Relaxed structures: W5Mo2

The amount of Nb in W5Mo2 was varied, by putting it in place of one Mo atom in cells of 35 and 14 atoms. In each cell the atoms and the lattice relaxed.

W5Mo2 (I4/mmm), relaxed in TPSS (VASP):
{"group": "I4/mmm", "cell": {"a": 3.154, "c": 22.084}, "sites": [["Mo", "4e", 0, 0, 0.4286], ["W", "2a", 0, 0, 0], ["W", "4e", 0, 0, 0.1428], ["W", "4e", 0, 0, 0.2857]]}

Nb substituting for Mo in W5Mo2 (I4/mmm), 10% Nb, relaxed in PBE (Quantum ESPRESSO):
{"group": "I4", "cell": {"a": 7.108, "c": 22.25}, "sites": [["Mo", "2a", 0, 0, 0.6283], ["Mo", "8c", 0.0993, 0.7003, 0.2713], ["Mo", "8c", 0.0993, 0.7001, 0.1287], ["Nb", "2a", 0, 0, 0.7713], ["W", "2a", 0, 0, 0.0578], ["W", "2a", 0, 0, 0.2001], ["W", "2a", 0, 0, 0.3423], ["W", "2a", 0, 0, 0.4856], ["W", "2a", 0, 0, 0.9145], ["W", "8c", 0.0994, 0.7001, 0.4143], ["W", "8c", 0.0999, 0.7, 0.5574], ["W", "8c", 0.1, 0.7, 0.986], ["W", "8c", 0.1009, 0.6986, 0.8428], ["W", "8c", 0.1009, 0.6985, 0.6995]]}

Nb substituting for Mo in W5Mo2 (I4/mmm), 10% Nb, relaxed in TPSS (VASP):
{"group": "I4", "cell": {"a": 7.062, "c": 22.105}, "sites": [["Mo", "2a", 0, 0, 0.6281], ["Mo", "8c", 0.0992, 0.7003, 0.2714], ["Mo", "8c", 0.0994, 0.7001, 0.1285], ["Nb", "2a", 0, 0, 0.7714], ["W", "2a", 0, 0, 0.0574], ["W", "2a", 0, 0, 0.2], ["W", "2a", 0, 0, 0.3428], ["W", "2a", 0, 0, 0.4855], ["W", "2a", 0, 0, 0.9147], ["W", "8c", 0.0995, 0.7001, 0.4144], ["W", "8c", 0.0999, 0.7, 0.557], ["W", "8c", 0.1, 0.7, 0.9859], ["W", "8c", 0.101, 0.6984, 0.8434], ["W", "8c", 0.101, 0.6983, 0.6994]]}

Nb substituting for Mo in W5Mo2 (I4/mmm), 25% Nb, relaxed in PBE (Quantum ESPRESSO):
14
Lattice="-3.1843 3.1843 0 -3.1851 -3.1851 0 1.5926 1.5926 11.1454" pbc="T T T"
W -3.185 0 0.023
W 0 0 0.025
Mo -1.593 -1.593 1.593
Mo -1.592 1.592 1.598
W -3.185 0 3.181
W 0 0 3.182
W -1.593 -1.593 4.767
W -1.592 1.592 4.767
W -3.185 0 6.359
W 0 0 6.367
W -1.593 -1.593 7.949
W -1.592 1.592 7.95
Mo -3.185 0 9.556
Nb 0 0 9.556

Nb substituting for Mo in W5Mo2 (I4/mmm), 25% Nb, relaxed in TPSS (VASP):
14
Lattice="-3.1641 3.1641 0 -3.1647 -3.1647 0 1.5824 1.5824 11.0771" pbc="T T T"
W -3.164 0 0.026
W 0 0 0.028
Mo -1.582 -1.582 1.589
Mo -1.582 1.582 1.592
W -3.164 0 3.173
W 0 0 3.173
W -1.582 -1.582 4.739
W -1.582 1.582 4.739
W -3.164 0 6.318
W 0 0 6.324
W -1.582 -1.582 7.887
W -1.582 1.582 7.888
Mo -3.164 0 9.493
Nb 0 0 9.494
